Computed properties of VSi2C2Sn (P3m1)

This crystal was built from GeSi2C2Sn (P3m1; itself made from SiC by substitution) by replacing Ge by Ti, then replacing Ti by V.

Method
GPAW relaxed the cell in PBEsol, with GPAW's PBE PAW data sets, plane waves to 550 eV, Gaussian smearing of 0.1 eV. A copy was also relaxed with the machine-learned potential PET-OMat-S.

Computing times, on virtual CPUs of a shared server
Method | k-points | One run
PBEsol (GPAW) | 13×13×4 | 3.5 min on 4 CPUs
PET-OMat-S | n/a | under 1 s on 1 CPU
One run is the wall time to compute the 6-atom cell from scratch, at fixed geometry with those k-points, plus any analysis of its bands, orbitals and charges, which differs between methods.

A machine-learned potential finds that this structure, once disturbed, distorts and gains at least 198 meV per atom. The density of states is a broadened average over interpolated bands, and can be 20% or more from the value at the Fermi level itself. The formation energy's elemental references include diamond-cubic C. The spins were started parallel, and another order may lie lower.

Structure
The crystal is trigonal (P3m1). Its primitive cell in POSCAR format:
VSi2C2Sn
1.0
3.0758 0 0
-1.5379 2.6637 0
0 0 10.047
C Si V Sn
2 2 1 1
Direct
0 0 0.9603
0.6667 0.3333 0.7116
0 0 0.7739
0.3333 0.6667 0.028
0.3333 0.6667 0.2813
0.6667 0.3333 0.4949

Properties
Method | Formation energy (eV/atom) | Spin moment per atom (μB) | Volume per atom (Å³) | Density of states at E_F (states/eV per atom)
PBEsol | 0.249 | 0.24 | 13.72 | 0.46
PET-OMat-S | 0.238 | n/a | 13.91 | n/a

It has no band gap in PBEsol, and the states at the Fermi level are mainly V d.

Stability
At 0 K, PET-OMat-S finds it unstable against strain. In PBEsol it is unstable against its elements.